Relaxed structures: NiTiO3

In NiTiO3, one Ni atom in 8 was replaced by Al, Co or Ga. All runs used one cell of 40 atoms, in which the atoms and the lattice relaxed.

Al substituting for Ni in NiTiO3 (R-3), 1 in 8, spin-polarized, relaxed in r2SCAN:
{"group": "R3", "cell": {"a": 10.023, "c": 13.695}, "sites": [["Al", "3a", 0, 0, 0.6504], ["Ni", "3a", 0, 0, 0.3496], ["Ni", "9b", 0.1661, 0.8327, 0.6834], ["Ni", "9b", 0.1666, 0.833, 0.9839], ["O", "9b", 0.0046, 0.349, 0.2456], ["O", "9b", 0.0078, 0.8383, 0.584], ["O", "9b", 0.0086, 0.8494, 0.2477], ["O", "9b", 0.0159, 0.1763, 0.0867], ["O", "9b", 0.0171, 0.6756, 0.0884], ["O", "9b", 0.152, 0.0092, 0.7474], ["O", "9b", 0.1594, 0.4837, 0.0855], ["O", "9b", 0.1725, 0.6836, 0.5802], ["Ti", "3a", 0, 0, 0.1447], ["Ti", "3a", 0, 0, 0.8588], ["Ti", "9b", 0.1646, 0.3348, 0.477], ["Ti", "9b", 0.1667, 0.8326, 0.189]]}

Al substituting for Ni in NiTiO3 (R-3), 1 in 8, spin-polarized, relaxed in PBE:
{"group": "R3", "cell": {"a": 10.101, "c": 13.803}, "sites": [["Al", "3a", 0, 0, 0.6504], ["Ni", "3a", 0, 0, 0.3488], ["Ni", "9b", 0.0002, 0.5008, 0.3493], ["Ni", "9b", 0.1666, 0.8331, 0.9847], ["O", "9b", 0.0047, 0.3487, 0.2452], ["O", "9b", 0.0069, 0.8377, 0.5838], ["O", "9b", 0.0085, 0.8487, 0.2477], ["O", "9b", 0.0152, 0.1758, 0.0868], ["O", "9b", 0.0169, 0.6751, 0.0889], ["O", "9b", 0.1524, 0.0094, 0.7475], ["O", "9b", 0.1589, 0.4841, 0.0853], ["O", "9b", 0.1727, 0.6833, 0.5804], ["Ti", "3a", 0, 0, 0.1447], ["Ti", "3a", 0, 0, 0.8596], ["Ti", "9b", 0.1645, 0.3351, 0.4767], ["Ti", "9b", 0.1666, 0.833, 0.189]]}

Al substituting for Ni in NiTiO3 (R-3), 1 in 8, spin-polarized, relaxed in r2SCAN+rVV10:
{"group": "R3", "cell": {"a": 10.003, "c": 13.638}, "sites": [["Al", "3a", 0, 0, 0.6503], ["Ni", "3a", 0, 0, 0.3497], ["Ni", "9b", 0, 0.5006, 0.3502], ["Ni", "9b", 0.1666, 0.833, 0.9838], ["O", "9b", 0.0044, 0.3488, 0.2458], ["O", "9b", 0.0081, 0.8384, 0.5839], ["O", "9b", 0.0082, 0.8493, 0.2478], ["O", "9b", 0.0157, 0.1764, 0.0866], ["O", "9b", 0.0169, 0.6758, 0.0882], ["O", "9b", 0.1519, 0.0089, 0.7474], ["O", "9b", 0.1597, 0.4839, 0.0853], ["O", "9b", 0.1721, 0.6834, 0.5804], ["Ti", "3a", 0, 0, 0.1448], ["Ti", "3a", 0, 0, 0.8589], ["Ti", "9b", 0.1647, 0.3347, 0.4772], ["Ti", "9b", 0.1667, 0.8327, 0.1889]]}

Ga substituting for Ni in NiTiO3 (R-3), 1 in 8, spin-polarized, relaxed in r2SCAN:
{"group": "R3", "cell": {"a": 10.048, "c": 13.732}, "sites": [["Ga", "3a", 0, 0, 0.6473], ["Ni", "3a", 0, 0, 0.3496], ["Ni", "9b", 0.1668, 0.832, 0.6836], ["Ni", "9b", 0.167, 0.334, 0.9836], ["O", "9b", 0.0059, 0.3495, 0.2462], ["O", "9b", 0.0078, 0.8497, 0.2474], ["O", "9b", 0.0085, 0.8326, 0.5827], ["O", "9b", 0.0163, 0.1763, 0.0867], ["O", "9b", 0.0171, 0.676, 0.0877], ["O", "9b", 0.1541, 0.0074, 0.7503], ["O", "9b", 0.1595, 0.4841, 0.0858], ["O", "9b", 0.1729, 0.6833, 0.5806], ["Ti", "3a", 0, 0, 0.145], ["Ti", "3a", 0, 0, 0.859], ["Ti", "9b", 0.0018, 0.5001, 0.8547], ["Ti", "9b", 0.1655, 0.3338, 0.4772]]}

Ga substituting for Ni in NiTiO3 (R-3), 1 in 8, spin-polarized, relaxed in PBE:
{"group": "R3", "cell": {"a": 10.13, "c": 13.842}, "sites": [["Ga", "3a", 0, 0, 0.6467], ["Ni", "3a", 0, 0, 0.3492], ["Ni", "9b", 0.1669, 0.8329, 0.9845], ["Ni", "9b", 0.167, 0.8319, 0.6829], ["O", "9b", 0.0058, 0.3489, 0.246], ["O", "9b", 0.0078, 0.8314, 0.5823], ["O", "9b", 0.008, 0.8493, 0.2474], ["O", "9b", 0.0157, 0.1757, 0.087], ["O", "9b", 0.0166, 0.6753, 0.0879], ["O", "9b", 0.1547, 0.0074, 0.7504], ["O", "9b", 0.159, 0.4845, 0.086], ["O", "9b", 0.173, 0.6829, 0.5806], ["Ti", "3a", 0, 0, 0.1454], ["Ti", "3a", 0, 0, 0.8595], ["Ti", "9b", 0.0028, 0.4995, 0.8547], ["Ti", "9b", 0.166, 0.3342, 0.4768]]}

Ga substituting for Ni in NiTiO3 (R-3), 1 in 8, spin-polarized, relaxed in r2SCAN+rVV10:
{"group": "R3", "cell": {"a": 10.027, "c": 13.675}, "sites": [["Ga", "3a", 0, 0, 0.6472], ["Ni", "3a", 0, 0, 0.3497], ["Ni", "9b", 0.1668, 0.8321, 0.6838], ["Ni", "9b", 0.1669, 0.334, 0.9834], ["O", "9b", 0.0057, 0.3494, 0.2464], ["O", "9b", 0.0074, 0.8495, 0.2475], ["O", "9b", 0.0087, 0.8327, 0.5827], ["O", "9b", 0.0161, 0.1764, 0.0865], ["O", "9b", 0.0169, 0.6761, 0.0875], ["O", "9b", 0.154, 0.0071, 0.7503], ["O", "9b", 0.1599, 0.4842, 0.0857], ["O", "9b", 0.1725, 0.6831, 0.5807], ["Ti", "3a", 0, 0, 0.145], ["Ti", "3a", 0, 0, 0.8591], ["Ti", "9b", 0.0019, 0.5001, 0.8545], ["Ti", "9b", 0.1655, 0.3338, 0.4773]]}
